Relaxed structures: Pb6SSe2Te3

In Pb6SSe2Te3, every Pb atom was replaced by Ge, Cd or Sn. Each began in the structure of Pb6SSe2Te3, and the atoms and the lattice relaxed within its symmetry.

Sn6SSe2Te3 (C2/m), held on the lattice of Pb6SSe2Te3, relaxed in PBEsol (VASP):
{"group": "C2/m", "cell": {"a": 7.64, "b": 13.234, "c": 7.634, "beta": 109.5}, "sites": [["S", "2a", 0, 0, 0], ["Se", "4g", 0, 0.3339, 0], ["Sn", "4i", 0.2498, 0, 0.7691], ["Sn", "8j", 0.2399, 0.1633, 0.2297], ["Te", "2d", 0, 0.5, 0.5], ["Te", "4h", 0, 0.1691, 0.5]]}
